Relaxed structures: Ti

Hydrostatic pressure was applied to Ti. The atoms and the lattice relaxed at each pressure.

Ti (Im-3m), at 1.5 GPa, relaxed in PBE (VASP):
{"group": "Im-3m", "cell": {"a": 3.235}, "sites": [["Ti", "2a", 0, 0, 0]]}

Ti (Im-3m), at 3 GPa, relaxed in PBE (VASP):
{"group": "Im-3m", "cell": {"a": 3.221}, "sites": [["Ti", "2a", 0, 0, 0]]}

Ti (Im-3m), at 6 GPa, relaxed in PBE (VASP):
{"group": "Im-3m", "cell": {"a": 3.194}, "sites": [["Ti", "2a", 0, 0, 0]]}
